Relaxed structures: CuO

In CuO, every O atom was replaced by S or Se. Each began in the structure of CuO, and the atoms and the lattice relaxed within its symmetry.

CuO (C2/m), unstable to distortion according to a learned potential, relaxed in r2SCAN (our DFT code) (doubtful):
{"group": "C2/m", "cell": {"a": 5.615, "b": 2.815, "c": 5.559, "beta": 115.66}, "sites": [["Cu", "2a", 0, 0, 0], ["Cu", "2d", 0, 0.5, 0.5], ["O", "4i", 0.1554, 0, 0.7531]]}

CuO (C2/m), unstable to distortion according to a learned potential, relaxed in PBEsol (VASP):
{"group": "C2/m", "cell": {"a": 5.58, "b": 2.818, "c": 5.594, "beta": 117.06}, "sites": [["Cu", "2a", 0, 0, 0], ["Cu", "2d", 0, 0.5, 0.5], ["O", "4i", 0.1586, 0, 0.7582]]}

CuO (C2/m), unstable to distortion according to a learned potential, relaxed in LDA (our DFT code):
{"group": "C2/m", "cell": {"a": 5.513, "b": 2.778, "c": 5.521, "beta": 116.97}, "sites": [["Cu", "2a", 0, 0, 0], ["Cu", "2d", 0, 0.5, 0.5], ["O", "4i", 0.1572, 0, 0.7578]]}

CuO (C2/m), unstable to distortion according to a learned potential, relaxed in OFR2 (VASP):
{"group": "C2/m", "cell": {"a": 5.607, "b": 2.817, "c": 5.574, "beta": 116.46}, "sites": [["Cu", "2a", 0, 0, 0], ["Cu", "2d", 0, 0.5, 0.5], ["O", "4i", 0.1569, 0, 0.7564]]}

CuS (C2/m), unstable to distortion according to a learned potential, relaxed in PBEsol (VASP):
{"group": "C2/m", "cell": {"a": 6.384, "b": 3.366, "c": 5.974, "beta": 112.99}, "sites": [["Cu", "2a", 0, 0, 0], ["Cu", "2d", 0, 0.5, 0.5], ["S", "4i", 0.1896, 0, 0.7537]]}

CuS (C2/m), unstable to distortion according to a learned potential, relaxed in OFR2 (VASP):
{"group": "C2/m", "cell": {"a": 6.468, "b": 3.37, "c": 6.049, "beta": 113.12}, "sites": [["Cu", "2a", 0, 0, 0], ["Cu", "2d", 0, 0.5, 0.5], ["S", "4i", 0.1833, 0, 0.7533]]}

CuSe (C2/m), unstable to distortion according to a learned potential, relaxed in r2SCAN (our DFT code):
{"group": "C2/m", "cell": {"a": 6.913, "b": 3.581, "c": 6.32, "beta": 112.84}, "sites": [["Cu", "2a", 0, 0, 0], ["Cu", "2d", 0, 0.5, 0.5], ["Se", "4i", 0.181, 0, 0.7513]]}

CuSe (C2/m), unstable to distortion according to a learned potential, relaxed in PBEsol (VASP):
{"group": "C2/m", "cell": {"a": 6.679, "b": 3.557, "c": 6.191, "beta": 112.28}, "sites": [["Cu", "2a", 0, 0, 0], ["Cu", "2d", 0, 0.5, 0.5], ["Se", "4i", 0.196, 0, 0.7524]]}

CuSe (C2/m), unstable to distortion according to a learned potential, relaxed in OFR2 (VASP):
{"group": "C2/m", "cell": {"a": 6.75, "b": 3.558, "c": 6.264, "beta": 112.6}, "sites": [["Cu", "2a", 0, 0, 0], ["Cu", "2d", 0, 0.5, 0.5], ["Se", "4i", 0.1899, 0, 0.7527]]}
